La2FeTiO6 (Fm-3m)

This crystal was modelled from La2CoTiO6 (Fm-3m) by replacing Co by Zn, then replacing Zn by Fe.

The geometry is from PBEsol (our DFT code, 420 eV cutoff) under symmetry constraints. Values from the machine-learned potential MACE-MPA-0 and r2SCAN (our DFT code) follow a separate relaxation.

Computing times, on virtual CPUs of a shared Intel Xeon (Granite Rapids) server
Method | k-points | One run
PBEsol (our DFT code) | 7×7×7 | 72 s on 1 CPU
r2SCAN (our DFT code) | 7×7×7 | 2.3 min on 1 CPU
HSE06 (our DFT code) | 4×4×4 | 2.1 min on 4 CPUs
MACE-MPA-0 | n/a | under 1 s on 1 CPU
One run is the wall time to compute the 10-atom cell from scratch, at fixed geometry with those k-points, plus any analysis of its bands, orbitals and charges, which differs between methods.

A machine-learned potential finds that this structure, once disturbed, distorts and gains at least 80 meV per atom. The density of states is a broadened average over interpolated bands, and can be 20% or more from the value at the Fermi level itself. Bulk La2FeTiO6 was computed with parallel spins. At its relaxed geometry under PBEsol, the lower of two antiparallel starts ends about 70 meV per magnetic atom higher, and no other order was tried.

Property | Method and value
Formation energy (eV/atom) | PBEsol gives −2.884, r2SCAN gives −3.140
Spin moment per atom (μB) | PBEsol gives 0.40, r2SCAN gives 0.40
Volume per atom (Å³) | PBEsol gives 11.87, MACE-MPA-0 gives 12.53, r2SCAN gives 12.12
Density of states at E_F (states/eV per atom) | PBEsol gives 0.26, r2SCAN gives 0.24

It has no band gap in PBEsol, and the states at the Fermi level are mainly Fe d. PBE in the program VASP disagrees on the density of states at E_F, giving 0.62 states/eV per atom.

At 0 K, PBEsol finds it unstable, with imaginary vibration at the zone centre (down to 221i cm⁻¹).

data_La2FeTiO6
_symmetry_space_group_name_H-M 'Fm-3m'
_symmetry_Int_Tables_number 225
_cell_length_a 7.801
_cell_length_b 7.801
_cell_length_c 7.801
_cell_angle_alpha 90
_cell_angle_beta 90
_cell_angle_gamma 90
loop_
_atom_site_label
_atom_site_fract_x
_atom_site_fract_y
_atom_site_fract_z
O1 0 0 0.2465
Ti1 0 0 0
Fe1 0 0 0.5
La1 0.25 0.25 0.25